Relaxed structures: InGaMgO4

In InGaMgO4, every In atom was replaced by Al or Sc. Each began in the structure of InGaMgO4, and the atoms and the lattice relaxed within its symmetry.

AlGaMgO4 (R3m), relaxed in LDA (CP2K):
{"group": "R3m", "cell": {"a": 3.133, "c": 25.142}, "sites": [["Al", "3a", 0, 0, 0.9964], ["Ga", "3a", 0, 0, 0.2151], ["Mg", "3a", 0, 0, 0.7777], ["O", "3a", 0, 0, 0.1361], ["O", "3a", 0, 0, 0.2943], ["O", "3a", 0, 0, 0.6991], ["O", "3a", 0, 0, 0.8813]]}

ScGaMgO4 (R3m), relaxed in PBEsol (VASP):
{"group": "R3m", "cell": {"a": 3.299, "c": 25.045}, "sites": [["Ga", "3a", 0, 0, 0.2135], ["Mg", "3a", 0, 0, 0.7826], ["O", "3a", 0, 0, 0.1349], ["O", "3a", 0, 0, 0.2905], ["O", "3a", 0, 0, 0.7032], ["O", "3a", 0, 0, 0.8779], ["Sc", "3a", 0, 0, 0.9975]]}

ScGaMgO4 (R3m), relaxed in LDA (CP2K):
{"group": "R3m", "cell": {"a": 3.274, "c": 24.929}, "sites": [["Ga", "3a", 0, 0, 0.2138], ["Mg", "3a", 0, 0, 0.782], ["O", "3a", 0, 0, 0.1352], ["O", "3a", 0, 0, 0.2908], ["O", "3a", 0, 0, 0.7025], ["O", "3a", 0, 0, 0.8785], ["Sc", "3a", 0, 0, 0.997]]}
